Relaxed structures: PtNi3

Hydrostatic pressure was applied to PtNi3. The atoms and the lattice relaxed at each pressure.

PtNi3 (Pm-3m), spin-polarized, relaxed in PBE (VASP):
{"group": "Pm-3m", "cell": {"a": 3.654}, "sites": [["Ni", "3c", 0, 0.5, 0.5], ["Pt", "1a", 0, 0, 0]]}

PtNi3 (Pm-3m), at 2 GPa, spin-polarized, relaxed in PBE (VASP):
{"group": "Pm-3m", "cell": {"a": 3.643}, "sites": [["Ni", "3c", 0, 0.5, 0.5], ["Pt", "1a", 0, 0, 0]]}

PtNi3 (Pm-3m), at 2 GPa, spin-polarized, relaxed in TPSS (VASP):
{"group": "Pm-3m", "cell": {"a": 3.609}, "sites": [["Ni", "3c", 0, 0.5, 0.5], ["Pt", "1a", 0, 0, 0]]}

PtNi3 (Pm-3m), at 4 GPa, spin-polarized, relaxed in PBE (VASP):
{"group": "Pm-3m", "cell": {"a": 3.632}, "sites": [["Ni", "3c", 0, 0.5, 0.5], ["Pt", "1a", 0, 0, 0]]}

PtNi3 (Pm-3m), at 4 GPa, spin-polarized, relaxed in TPSS (VASP):
{"group": "Pm-3m", "cell": {"a": 3.599}, "sites": [["Ni", "3c", 0, 0.5, 0.5], ["Pt", "1a", 0, 0, 0]]}

PtNi3 (Pm-3m), at 6 GPa, spin-polarized, relaxed in PBE (VASP):
{"group": "Pm-3m", "cell": {"a": 3.621}, "sites": [["Ni", "3c", 0, 0.5, 0.5], ["Pt", "1a", 0, 0, 0]]}

PtNi3 (Pm-3m), at 6 GPa, spin-polarized, relaxed in TPSS (VASP):
{"group": "Pm-3m", "cell": {"a": 3.59}, "sites": [["Ni", "3c", 0, 0.5, 0.5], ["Pt", "1a", 0, 0, 0]]}
